Relaxed structures: DyHg

Films of DyHg with (110) faces were cut to different thicknesses. Each has the bulk's composition, and bare surfaces. The in-plane lattice was held at the bulk's, and all atoms relaxed.

DyHg (Pm-3m), spin-polarized, relaxed in PBEsol:
{"group": "Pm-3m", "cell": {"a": 3.688}, "sites": [["Dy", "1a", 0, 0, 0], ["Hg", "1b", 0.5, 0.5, 0.5]]}

DyHg (Pm-3m), spin-polarized, relaxed in r2SCAN:
{"group": "Pm-3m", "cell": {"a": 3.729}, "sites": [["Dy", "1a", 0, 0, 0], ["Hg", "1b", 0.5, 0.5, 0.5]]}

The (110) surface of DyHg (Pm-3m), 5.2 Å film, spin-polarized, relaxed in PBEsol:
4
Lattice="3.6881 0 0 0 5.2158 0 0 0 15.6078" pbc="T T F"
Dy 0 2.608 6.468
Hg 1.844 0 6.652
Hg 1.844 2.608 8.956
Dy 0 0 9.14

The (110) surface of DyHg (Pm-3m), 7.8 Å film, spin-polarized, relaxed in PBEsol:
6
Lattice="3.6881 0 0 0 5.2158 0 0 0 18.2156" pbc="T T F"
Dy 0 2.608 6.487
Hg 1.844 0 6.588
Dy 0 0 9.108
Hg 1.844 2.608 9.108
Hg 1.844 0 11.627
Dy 0 2.608 11.729

The (110) surface of DyHg (Pm-3m), 7.8 Å film, spin-polarized, relaxed in r2SCAN:
6
Lattice="3.7295 0 0 0 5.2743 0 0 0 18.2156" pbc="T T F"
Dy 0 2.637 6.436
Hg 1.865 0 6.535
Dy 0 0 9.108
Hg 1.865 2.637 9.108
Hg 1.865 0 11.68
Dy 0 2.637 11.78
